Au6CTe (P-6m2)

Au6CTe was derived from Ag6CSe (P-6m2; itself made from Li3Sb by substitution) by replacing Se by Te, then replacing Ag by Au.

How was it computed?
GPAW relaxed the cell in PBE, with GPAW's PBE PAW data sets, plane waves to 550 eV, Gaussian smearing of 0.1 eV. A copy was also relaxed with the machine-learned potential PET-OMat-S.

Computing times, on virtual CPUs of a shared server
Method | k-points | One run
PBE (GPAW) | 8×8×4 | 1.9 min on 2 CPUs
TPSS (VASP) | 8×8×4 | not given
PET-OMat-S | n/a | under 1 s on 1 CPU
One run is the wall time to compute the 8-atom cell from scratch, at fixed geometry with those k-points, plus any analysis of its bands, orbitals and charges, which differs between methods.

A machine-learned potential finds that this structure, once disturbed, distorts and gains at least 311 meV per atom. The density of states is a broadened average over interpolated bands, and can be 20% or more from the value at the Fermi level itself. The formation energy's elemental references include diamond-cubic C.

What does the calculation predict?
Property | PBE | PET-OMat-S
Formation energy (eV/atom) | 0.750 | 0.751
Volume per atom (Å³) | 20.05 | 19.89
Density of states at E_F (states/eV per atom) | 0.40 | n/a

It has no band gap in PBE. Local-orbital LDA in the program SIESTA disagrees on the volume per atom, giving 18.01 Å³.

What is known of its stability?
At 0 K, PET-OMat-S finds it unstable, with imaginary vibration at the zone centre (down to 295i cm⁻¹). In PBE it is unstable against its elements.

Where are the atoms?
Hexagonal, P-6m2 (No. 187), with a = 4.705 Å, c = 8.366 Å
C 1c (1/3, 2/3, 0)
Te 1f (2/3, 1/3, 1/2)
Au 2h (1/3, 2/3, 0.252), 2i (2/3, 1/3, 0.164), 1a (0, 0, 0), 1b (0, 0, 1/2)